Relaxed structures: Nb2VWC3

One point defect at a time was put into Nb2VWC3: V vacancy; Nb vacancy (3-fold site); Nb-on-W antisite. The perfect cell has 28 atoms. Its lattice was held, and the atoms relaxed.

Nb2VWC3 (R3m), relaxed in PBEsol:
{"group": "R3m", "cell": {"a": 3.071, "c": 29.306}, "sites": [["C", "3a", 0, 0, 0.2463], ["C", "3a", 0, 0, 0.7577], ["C", "3a", 0, 0, 0.9983], ["Nb", "3a", 0, 0, 0.3793], ["Nb", "3a", 0, 0, 0.8734], ["V", "3a", 0, 0, 0.1234], ["W", "3a", 0, 0, 0.6215]]}

A neutral V vacancy in Nb2VWC3 (R3m), 28-atom cell, relaxed in r2SCAN:
{"group": "R3m", "cell": {"a": 6.177, "c": 29.524}, "sites": [["C", "3a", 0, 0, 0.0026], ["C", "3a", 0, 0, 0.2395], ["C", "3a", 0, 0, 0.7595], ["C", "9b", 0.0008, 0.5004, 0.0012], ["C", "9b", 0.0081, 0.5041, 0.2423], ["C", "9b", 0.1674, 0.3349, 0.0859], ["Nb", "3a", 0, 0, 0.1272], ["Nb", "3a", 0, 0, 0.6255], ["Nb", "9b", 0.0046, 0.5023, 0.6188], ["Nb", "9b", 0.0118, 0.5059, 0.1273], ["V", "9b", 0.1718, 0.3435, 0.2105], ["W", "3a", 0, 0, 0.3745], ["W", "9b", 0.0127, 0.5064, 0.3789]]}

A neutral V vacancy in Nb2VWC3 (R3m), 28-atom cell, relaxed in PBEsol:
{"group": "R3m", "cell": {"a": 6.141, "c": 29.306}, "sites": [["C", "3a", 0, 0, 0.2571], ["C", "3a", 0, 0, 0.5019], ["C", "3a", 0, 0, 0.7401], ["C", "9b", 0.0007, 0.5004, 0.5014], ["C", "9b", 0.0058, 0.5029, 0.7417], ["C", "9b", 0.1679, 0.3358, 0.5868], ["Nb", "3a", 0, 0, 0.1246], ["Nb", "3a", 0, 0, 0.6275], ["Nb", "9b", 0.0037, 0.5019, 0.1191], ["Nb", "9b", 0.0073, 0.5037, 0.6275], ["V", "9b", 0.1707, 0.3414, 0.7105], ["W", "3a", 0, 0, 0.8756], ["W", "9b", 0.0058, 0.5029, 0.8786]]}

A neutral Nb vacancy (3-fold site) in Nb2VWC3 (R3m), 28-atom cell, relaxed in r2SCAN:
{"group": "R3m", "cell": {"a": 6.177, "c": 29.524}, "sites": [["C", "3a", 0, 0, 0.2537], ["C", "3a", 0, 0, 0.5018], ["C", "3a", 0, 0, 0.7396], ["C", "9b", 0.0006, 0.5003, 0.5016], ["C", "9b", 0.0039, 0.5019, 0.7424], ["C", "9b", 0.0081, 0.5041, 0.2549], ["Nb", "3a", 0, 0, 0.1234], ["Nb", "9b", 0.0066, 0.5033, 0.6256], ["Nb", "9b", 0.1677, 0.3354, 0.454], ["V", "3a", 0, 0, 0.3756], ["V", "9b", 0.1684, 0.3369, 0.7096], ["W", "3a", 0, 0, 0.8751], ["W", "9b", 0.1722, 0.3445, 0.2135]]}

A neutral Nb vacancy (3-fold site) in Nb2VWC3 (R3m), 28-atom cell, relaxed in PBEsol:
{"group": "R3m", "cell": {"a": 6.141, "c": 29.306}, "sites": [["C", "3a", 0, 0, 0.2537], ["C", "3a", 0, 0, 0.5015], ["C", "3a", 0, 0, 0.7402], ["C", "9b", 0.0003, 0.5001, 0.5014], ["C", "9b", 0.0033, 0.5017, 0.7423], ["C", "9b", 0.0099, 0.505, 0.2554], ["Nb", "3a", 0, 0, 0.1226], ["Nb", "9b", 0.005, 0.5025, 0.6258], ["Nb", "9b", 0.1675, 0.3349, 0.454], ["V", "3a", 0, 0, 0.3756], ["V", "9b", 0.168, 0.336, 0.7093], ["W", "3a", 0, 0, 0.8759], ["W", "9b", 0.1715, 0.343, 0.2131]]}

A neutral Nb-on-W antisite in Nb2VWC3 (R3m), 28-atom cell, relaxed in r2SCAN:
{"group": "R3m", "cell": {"a": 6.177, "c": 29.524}, "sites": [["C", "3a", 0, 0, 0.0022], ["C", "3a", 0, 0, 0.2422], ["C", "3a", 0, 0, 0.7537], ["C", "9b", 0.0024, 0.5012, 0.7537], ["C", "9b", 0.1671, 0.3342, 0.5755], ["C", "9b", 0.1695, 0.339, 0.3343], ["Nb", "3a", 0, 0, 0.1275], ["Nb", "3a", 0, 0, 0.3771], ["Nb", "3a", 0, 0, 0.6207], ["Nb", "9b", 0.0001, 0.5, 0.1268], ["Nb", "9b", 0.1668, 0.3337, 0.954], ["V", "3a", 0, 0, 0.8765], ["V", "9b", 0.1667, 0.3334, 0.2101], ["W", "9b", 0.1668, 0.3336, 0.7122]]}

A neutral Nb-on-W antisite in Nb2VWC3 (R3m), 28-atom cell, relaxed in PBEsol:
{"group": "R3m", "cell": {"a": 6.141, "c": 29.306}, "sites": [["C", "3a", 0, 0, 0.0018], ["C", "3a", 0, 0, 0.2422], ["C", "3a", 0, 0, 0.7539], ["C", "9b", 0.0023, 0.5012, 0.754], ["C", "9b", 0.1671, 0.3343, 0.5754], ["C", "9b", 0.1694, 0.3389, 0.3342], ["Nb", "3a", 0, 0, 0.1277], ["Nb", "3a", 0, 0, 0.3773], ["Nb", "3a", 0, 0, 0.6206], ["Nb", "9b", 0.1667, 0.3333, 0.4603], ["Nb", "9b", 0.1669, 0.3337, 0.954], ["V", "3a", 0, 0, 0.8764], ["V", "9b", 0.1667, 0.3334, 0.21], ["W", "9b", 0.1668, 0.3336, 0.7121]]}
